Mg3SbH3 (Pm-3m)

Mg3SbH3 was modelled from Mg3PH3 (Pm-3m; itself made from Mg3NF3 by substitution) by replacing P by Sb.

PBEsol: plane-wave DFT (VASP), gave the structure
G0W0@PBE: many-body GW (VASP), at the PBEsol geometry
PET-OMat-S: machine-learned potential, relaxed for itself
GLLB-SC: DFT with a model potential (GPAW), at the PBEsol geometry

Computing times, on virtual CPUs of a shared server
Method | k-points | One run
PBEsol (VASP) | 5×5×5 | not given
GLLB-SC (GPAW) | 5×5×5 | 42 s on 2 CPUs
HSE06@PBE (GPAW) | 3×3×3 | 53 s on 2 CPUs
G0W0@PBE (VASP) | 2×2×2 | not given
PET-OMat-S | n/a | under 1 s on 1 CPU
One run is the wall time to compute the 7-atom cell from scratch, at fixed geometry with those k-points, plus any analysis of its bands, orbitals and charges, which differs between methods.

A machine-learned potential finds that this structure, once disturbed, distorts and gains at least 341 meV per atom. The G0W0@PBE gap is rough, as its k-mesh is coarse.

The crystal is cubic (Pm-3m). Its primitive cell in fractional coordinates:
a, b, c = 5.209, 5.209, 5.209 Å; α, β, γ = 90°, 90°, 90°
H 0 0.5 0
H 0 0 0.5
H 0.5 0 0
Mg 0.5 0 0.5
Mg 0.5 0.5 0
Mg 0 0.5 0.5
Sb 0.5 0.5 0.5

Mg has 4 H at 2.60 and 2 Sb at 2.60 Å.

Property | Method and value
Band gap (eV) | PBEsol gives 1.35, G0W0@PBE gives 2.35, GLLB-SC gives 3.70
Formation energy (eV/atom) | PBEsol gives 0.230, PET-OMat-S gives 0.231
Volume per atom (Å³) | PBEsol gives 20.20, PET-OMat-S gives 20.68
Bulk modulus (GPa) | PBEsol gives 40, PET-OMat-S gives 41
Harmonic-mean electron mass (m_e) | PBEsol gives 0.231, GLLB-SC gives 0.311
Harmonic-mean hole mass (m_e) | PBEsol gives 0.56, GLLB-SC gives 0.68
Mean electronic permittivity | PBEsol gives 7.05
Shear modulus (GPa) | PBEsol gives 25, PET-OMat-S gives 25

In PBEsol the gap is indirect; the valence edge is mainly Sb p and H s; the conduction edge is mainly Mg s and Sb s.

At 0 K, PBEsol finds it unstable, with imaginary vibration at the zone centre (down to 409i cm⁻¹). In PBEsol it is unstable against its elements.